Relaxed structures from a DFT study of interstitial Al in Si3N4 (P63/m)

They can include metastable forms and reference structures, such as a clean host or a free molecule. Learned potentials proposed many of the starting structures, and made any amorphous part.

A periodic cell (AlN48Si36, charge -5), relaxed in DD-RSH-CAM:
85
Lattice="3.8028 -6.5866 5.8122 -7.6055 0 5.8122 -3.8028 -6.5866 -5.8122" pbc="T T T"
N -2.479 -4.648 -2.154
N -2.815 -8.756 -2.145
Si -5.995 -8.06 -2.134
Si -1.411 -7.727 -2.145
N -6.163 -6.333 -2.146
N -1.089 -10.978 -0.707
Si -3.62 -9.258 -0.691
N -5.165 -8.5 -0.675
N -1.448 -6.767 -0.7
Si -6.269 -5.417 -0.686
Si -1.584 -4.987 -0.692
N -4.844 -4.44 -0.698
N -8.782 -6.76 -0.619
N -1.543 -2.288 -0.506
Si -0.253 -10.507 0.738
N -0.104 -8.788 0.683
N -7.613 -8.814 0.783
N -2.835 -8.737 0.768
Si -6.05 -8.096 0.751
Si -8.979 -7.735 0.768
Si -1.436 -7.712 0.751
N -6.224 -6.38 0.763
N -2.466 -4.666 0.763
Si -4.033 -3.948 0.756
N -3.873 -2.231 0.812
Si -2.268 -1.579 0.787
Si -2.45 -12.03 2.188
Si -5.366 -11.676 2.203
N -1.044 -11.017 2.186
N -3.8 -10.945 2.219
Si -3.63 -9.233 2.226
N -5.217 -8.541 2.201
N -9.019 -6.774 2.229
N -1.481 -6.785 2.209
Si -6.26 -5.402 2.212
Si 1.292 -5.443 2.235
Si -9.202 -5.005 2.203
Si -1.67 -5.044 2.249
N -4.776 -4.55 2.157
N -7.621 -4.367 2.203
N -0.064 -4.357 2.185
Si 0.189 -2.651 2.166
N -1.367 -1.91 2.246
Si -7.423 -2.531 2.351
N -7.644 -8.798 3.648
Si -6.062 -8.092 3.648
N -6.199 -11.171 3.663
Si -7.84 -10.541 3.664
Si -0.252 -10.495 3.657
N -0.133 -8.826 3.657
N -2.872 -8.71 3.673
Al 1.637 -8.174 3.668
Si -1.409 -7.743 3.667
N -6.24 -6.377 3.666
N 1.108 -6.329 3.662
N -2.504 -4.571 3.675
Si -4.333 -3.723 3.675
N -5.931 -2.864 3.672
N -3.727 -2.105 3.693
Si -5.283 -1.191 3.669
Si -7.395 -2.538 4.971
Si -5.386 -11.686 5.13
N -3.825 -10.937 5.123
N -5.243 -8.542 5.079
N -1.468 -6.783 5.114
Si 1.307 -5.452 5.087
Si -6.255 -5.422 5.142
Si -1.665 -5.054 5.09
N -7.603 -4.373 5.11
Si -3.642 -9.214 5.154
N -4.768 -4.557 5.2
N -0.057 -4.367 5.159
N -6.299 -11.267 6.539
N 1.401 -6.397 6.55
N -2.818 -8.728 6.565
Si -6.097 -8.154 6.551
Si -1.406 -7.739 6.577
N -6.276 -6.406 6.588
N -2.426 -4.607 6.6
Si -4.03 -3.951 6.596
N -6.569 -2.159 6.575
N -5.376 -8.877 7.834
N -1.185 -6.751 7.955
N -4.876 -4.413 8.039
Si -3.666 -7.206 9.477

A periodic cell (AlN48Si36, charge +2, atomic moments summing to 0.5 μB), relaxed in r2SCAN:
85
Lattice="3.8028 -6.5866 5.8122 -7.6055 0 5.8122 -3.8028 -6.5866 -5.8122" pbc="T T T"
N -2.743 -8.792 -2.176
N -6.199 -6.407 -2.18
N -2.4 -4.617 -2.176
N -1.002 -11.021 -0.724
Si -3.559 -9.272 -0.72
N -5.142 -8.571 -0.72
N -8.99 -6.817 -0.726
N -1.377 -6.795 -0.722
Si -6.197 -5.453 -0.724
Si -1.569 -5.072 -0.724
N -4.804 -4.427 -0.721
N -1.359 -1.972 -0.725
Si -0.187 -10.517 0.734
N -7.579 -8.798 0.73
N -2.751 -8.772 0.73
N 0.024 -8.804 0.73
Si -5.984 -8.122 0.726
Si -8.961 -7.765 0.748
Si -1.352 -7.749 0.728
N -6.174 -6.401 0.727
N -2.406 -4.617 0.726
Si -3.995 -3.927 0.731
Si -2.192 -1.531 0.739
N -3.789 -2.2 0.753
Si -5.311 -11.586 2.146
Si -2.369 -12.038 2.185
N -3.743 -10.978 2.193
N -0.981 -11.025 2.184
Si -3.553 -9.251 2.179
N -5.164 -8.604 2.184
N -8.996 -6.809 2.184
N -1.377 -6.803 2.182
Si -6.19 -5.463 2.18
Si 1.364 -5.449 2.174
Si -9.186 -5.094 2.191
Si -1.573 -5.082 2.173
N -7.581 -4.431 2.189
N -4.809 -4.416 2.185
N 0.016 -4.397 2.177
Si -7.379 -2.748 2.155
Si 0.241 -2.684 2.182
N -1.333 -1.973 2.177
N -6.285 -11.344 3.615
Si -7.845 -10.455 3.648
Si -0.19 -10.523 3.641
N -7.576 -8.779 3.632
N -2.767 -8.762 3.637
N 0.003 -8.806 3.639
Si -5.979 -8.111 3.635
Si 1.576 -8.144 3.643
Si -8.969 -7.741 3.643
Si -1.366 -7.749 3.634
N -6.155 -6.397 3.635
N 1.414 -6.404 3.637
N -2.398 -4.654 3.632
Si -3.972 -3.97 3.631
N -3.726 -2.251 3.63
N -6.6 -2.064 3.617
Si -2.143 -1.537 3.636
Si -5.035 -1.212 3.675
Si -5.356 -11.673 5.111
N -3.783 -10.996 5.072
Si -3.576 -9.279 5.074
N -5.164 -8.593 5.086
N -1.393 -6.807 5.1
Si -6.2 -5.447 5.083
Si 1.384 -5.445 5.098
Si -1.564 -5.083 5.079
N -7.573 -4.393 5.069
N -4.8 -4.42 5.084
N 0.019 -4.401 5.094
Si -7.389 -2.686 5.106
N -6.206 -11.225 6.539
N -2.777 -8.782 6.54
Si -6.001 -8.123 6.53
Si -1.374 -7.774 6.525
N -6.17 -6.396 6.539
N 1.409 -6.397 6.547
N -2.402 -4.625 6.54
Si -3.992 -3.918 6.53
N -6.557 -2.192 6.535
N -5.14 -8.56 7.999
N -1.525 -6.793 8.034
N -4.789 -4.459 7.998
Al -3.466 -6.617 8.851

A periodic cell (AlN48Si36, charge +2, atomic moments summing to 0.5 μB), relaxed in r2SCAN:
85
Lattice="3.8028 -6.5866 5.8122 -7.6055 0 5.8122 -3.8028 -6.5866 -5.8122" pbc="T T T"
N -2.807 -8.76 -2.176
N -6.238 -6.361 -2.171
N -2.44 -4.569 -2.174
N -1.046 -10.997 -0.726
Si -3.63 -9.241 -0.725
N -5.215 -8.547 -0.728
N -9.055 -6.766 -0.718
N -1.416 -6.775 -0.724
Si -6.25 -5.41 -0.725
Si -1.62 -5.051 -0.723
N -4.858 -4.379 -0.727
N -1.391 -1.947 -0.726
Si -0.252 -10.505 0.735
N -0.066 -8.777 0.729
N -7.636 -8.739 0.74
N -2.825 -8.737 0.726
Si -6.03 -8.075 0.724
Si -9.027 -7.707 0.734
Si -1.442 -7.717 0.727
N -6.221 -6.359 0.727
N -2.466 -4.604 0.722
Si -4.044 -3.9 0.723
N -3.821 -2.185 0.723
Si -2.234 -1.498 0.733
Si -2.441 -12.006 2.19
Si -5.384 -11.609 2.194
N -1.041 -10.99 2.188
N -3.812 -10.949 2.184
Si -3.617 -9.232 2.18
N -5.211 -8.553 2.175
N -9.058 -6.776 2.189
N -1.404 -6.764 2.176
Si -6.245 -5.428 2.179
Si 1.231 -5.378 2.219
Si -9.239 -5.061 2.19
Si -1.662 -5.048 2.179
N -7.639 -4.394 2.19
N -4.867 -4.377 2.178
N -0.078 -4.339 2.177
Si -7.372 -2.718 2.195
Si 0.165 -2.618 2.187
N -1.408 -1.933 2.185
N -6.254 -11.188 3.635
Si -0.238 -10.485 3.638
N -7.641 -8.778 3.619
N -0.02 -8.763 3.615
N -2.814 -8.725 3.634
Si -6.046 -8.099 3.617
Si -9.021 -7.727 3.637
Si -1.406 -7.719 3.629
N -6.214 -6.373 3.641
N 1.38 -6.355 3.633
N -2.473 -4.608 3.638
Si -4.044 -3.887 3.623
N -6.608 -2.16 3.639
N -3.832 -2.176 3.637
Si -2.243 -1.492 3.638
Si -5.198 -1.133 3.648
Si -7.834 -10.486 3.654
Si 1.552 -8.086 3.66
Si -5.417 -11.629 5.099
N -3.828 -10.952 5.099
Si -3.614 -9.246 5.077
N -5.211 -8.547 5.084
N -1.427 -6.772 5.087
Si -6.239 -5.404 5.069
Si 1.343 -5.409 5.109
Si -1.62 -5.05 5.08
N -7.623 -4.386 5.113
N -4.845 -4.387 5.09
N -0.035 -4.372 5.09
Si -7.416 -2.662 5.099
N -6.248 -11.151 6.55
N -2.823 -8.701 6.549
Si -6.102 -8.172 6.505
Si -1.365 -7.719 6.535
N 1.37 -6.365 6.544
Si -4.037 -3.835 6.514
N -6.604 -2.172 6.55
N -6.079 -6.38 6.576
N -2.477 -4.619 6.551
Al -4.127 -6.555 7.413
N -5.127 -8.415 7.974
N -1.425 -6.764 7.998
N -4.814 -4.52 7.976

A periodic cell (AlN48Si36, charge -2, atomic moments summing to 0.4 μB), relaxed in r2SCAN:
85
Lattice="3.8028 -6.5866 5.8122 -7.6055 0 5.8122 -3.8028 -6.5866 -5.8122" pbc="T T T"
N -2.813 -8.738 -2.222
N -6.21 -6.353 -2.195
N -2.453 -4.637 -2.221
N -1.068 -11.003 -0.763
Si -3.622 -9.211 -0.757
N -5.202 -8.509 -0.776
N -9.027 -6.783 -0.773
N -1.448 -6.783 -0.773
Si -6.216 -5.408 -0.758
Si -1.619 -5.058 -0.768
N -4.827 -4.379 -0.778
N -1.364 -1.917 -0.761
Si -0.247 -10.522 0.691
N -7.631 -8.773 0.694
N -0.037 -8.816 0.657
N -2.803 -8.723 0.688
Si -6.032 -8.102 0.685
Si -9.012 -7.734 0.684
Si -1.38 -7.724 0.688
N -6.191 -6.374 0.681
N -2.478 -4.618 0.674
Si -4.034 -3.876 0.678
N -3.806 -2.169 0.671
Si -2.225 -1.461 0.665
N -5.18 -8.531 2.132
N -9.034 -6.788 2.136
N -1.445 -6.765 2.128
Si -6.217 -5.438 2.135
Si -9.217 -5.056 2.143
Si -1.638 -5.036 2.138
N -7.607 -4.433 2.134
N -4.832 -4.395 2.139
N -0.127 -4.294 2.121
Si -7.407 -2.723 2.103
Si 0.154 -2.643 2.135
N -1.402 -1.878 2.135
Si -2.452 -11.991 2.169
Si -5.423 -11.657 2.153
N -1.036 -10.987 2.157
N -3.823 -10.944 2.172
Si -3.583 -9.231 2.154
Al 1.221 -5.509 2.187
Si 1.72 -7.879 3.545
N -6.19 -11.099 3.628
Si -7.824 -10.479 3.63
Si -0.198 -10.435 3.585
N -7.621 -8.759 3.602
N -2.742 -8.734 3.59
N 0.065 -8.748 3.569
Si -6.015 -8.099 3.587
Si -9.012 -7.729 3.593
Si -1.283 -7.679 3.613
N -6.191 -6.376 3.573
N -2.474 -4.618 3.606
Si -4.045 -3.912 3.614
N -6.577 -2.219 3.567
N -3.816 -2.199 3.615
Si -2.239 -1.484 3.588
Si -5.187 -1.15 3.586
N 0.87 -6.378 3.791
Si -3.564 -9.246 5.029
N -5.163 -8.569 5.015
N -7.633 -4.381 5.026
Si -7.418 -2.664 5.038
Si -5.39 -11.634 5.056
N -3.798 -10.967 5.068
N -1.529 -6.766 5.096
Si -6.267 -5.455 5.052
Si 1.272 -5.392 5.082
Si -1.624 -5.039 5.063
N -4.851 -4.421 5.073
N -0.061 -4.311 5.113
N -6.366 -6.464 6.4
N -6.265 -11.236 6.496
N -2.733 -8.834 6.496
Si -6.041 -8.144 6.457
Si -1.391 -7.722 6.515
N 1.385 -6.33 6.534
N -2.409 -4.522 6.509
Si -4.029 -3.916 6.524
N -6.6 -2.169 6.498
N -5.249 -8.768 7.876
N -1.211 -6.78 7.966
N -4.783 -4.447 7.999
Si -4.083 -6.504 8.243
